Relaxed structures: Al2AsP

Films of Al2AsP with (11-20) faces were cut to different thicknesses. Each has the bulk's composition, and bare surfaces. The in-plane lattice was held at the bulk's, and all atoms relaxed.

The (11-20) surface of Al2AsP (P3m1), 3.9 Å film, relaxed in LDA (VASP):
16
Lattice="12.8548 0 0 0 6.7734 0 0 0 14.9555" pbc="T T F"
As 4.146 1.122 6.221
As 0.904 5.655 6.22
P 10.552 1.059 6.395
P 7.367 5.712 6.395
Al 6.336 0.842 7.161
Al 12.696 0.794 7.191
Al 9.513 5.948 7.188
Al 3.093 5.961 7.163
Al 3.093 2.574 7.793
Al 9.513 2.562 7.768
Al 6.336 4.229 7.794
Al 12.696 4.18 7.765
P 7.367 2.326 8.561
P 10.552 4.446 8.561
As 0.904 2.268 8.735
As 4.146 4.509 8.735

The (11-20) surface of Al2AsP (P3m1), 5.9 Å film, relaxed in LDA (VASP):
24
Lattice="12.8548 0 0 0 6.7734 0 0 0 16.9111" pbc="T T F"
As 4.084 1.306 6.24
As 0.784 5.478 6.239
P 10.435 1.235 6.379
P 7.304 5.527 6.38
Al 3.051 6.005 6.839
Al 6.335 0.778 6.895
Al 12.634 0.78 6.862
Al 9.488 5.984 6.915
Al 3.383 2.156 8.456
Al 9.765 2.178 8.456
As 0.881 2.275 8.456
P 7.342 2.262 8.456
As 4.139 4.519 8.456
P 10.509 4.493 8.456
Al 0.07 4.628 8.456
Al 6.646 4.583 8.456
Al 6.335 0.778 10.016
Al 12.634 0.78 10.049
Al 9.488 5.984 9.996
Al 3.051 6.005 10.072
P 10.435 1.235 10.532
P 7.304 5.527 10.531
As 4.084 1.306 10.671
As 0.784 5.478 10.672

The (11-20) surface of Al2AsP (P3m1), 7.8 Å film, relaxed in LDA (VASP):
32
Lattice="12.8548 0 0 0 6.7734 0 0 0 18.8666" pbc="T T F"
As 4.076 1.268 6.21
As 0.783 5.512 6.201
P 10.424 1.199 6.397
P 7.283 5.567 6.406
Al 3.013 6.028 6.935
Al 12.599 0.745 6.964
Al 6.279 0.768 7.023
Al 9.437 6.008 7.049
Al 3.316 2.211 8.325
Al 0.024 4.569 8.324
Al 9.734 2.223 8.384
Al 6.597 4.541 8.387
As 0.848 2.266 8.474
P 7.336 2.267 8.483
As 4.12 4.518 8.47
P 10.49 4.497 8.485
As 4.12 1.132 10.397
P 10.49 1.11 10.381
As 0.848 5.652 10.393
P 7.336 5.654 10.384
Al 0.024 1.182 10.543
Al 6.597 1.155 10.479
Al 3.316 5.598 10.541
Al 9.734 5.61 10.483
Al 9.437 2.621 11.817
Al 6.279 4.154 11.843
Al 3.013 2.641 11.931
Al 12.599 4.131 11.903
P 7.283 2.181 12.461
P 10.424 4.586 12.47
As 0.783 2.125 12.665
As 4.076 4.655 12.656

The (11-20) surface of Al2AsP (P3m1), 9.8 Å film, relaxed in LDA (VASP):
40
Lattice="12.8548 0 0 0 6.7734 0 0 0 20.8221" pbc="T T F"
As 4.063 1.281 6.219
As 0.759 5.501 6.209
P 10.396 1.209 6.42
P 7.265 5.556 6.43
Al 12.579 0.744 6.933
Al 2.995 6.033 6.901
Al 6.262 0.761 7.019
Al 9.417 6.011 7.048
Al 3.308 2.207 8.348
Al 0.007 4.574 8.347
Al 9.712 2.219 8.423
As 0.844 2.279 8.411
As 4.111 4.509 8.41
Al 6.582 4.547 8.426
P 7.321 2.276 8.469
P 10.48 4.484 8.468
As 4.112 1.148 10.411
Al 6.58 1.129 10.411
P 10.459 1.134 10.411
Al 12.839 1.156 10.411
As 0.812 5.631 10.411
Al 3.27 5.63 10.411
P 7.33 5.632 10.411
Al 9.72 5.631 10.411
Al 9.712 2.219 12.399
As 0.844 2.279 12.411
P 7.321 2.276 12.353
As 4.111 4.509 12.412
Al 6.582 4.547 12.396
P 10.48 4.484 12.354
Al 3.308 2.207 12.474
Al 0.007 4.574 12.476
Al 6.262 0.761 13.803
Al 9.417 6.011 13.774
Al 12.579 0.744 13.889
Al 2.995 6.033 13.922
P 10.396 1.209 14.402
P 7.265 5.556 14.392
As 4.063 1.281 14.603
As 0.759 5.501 14.613
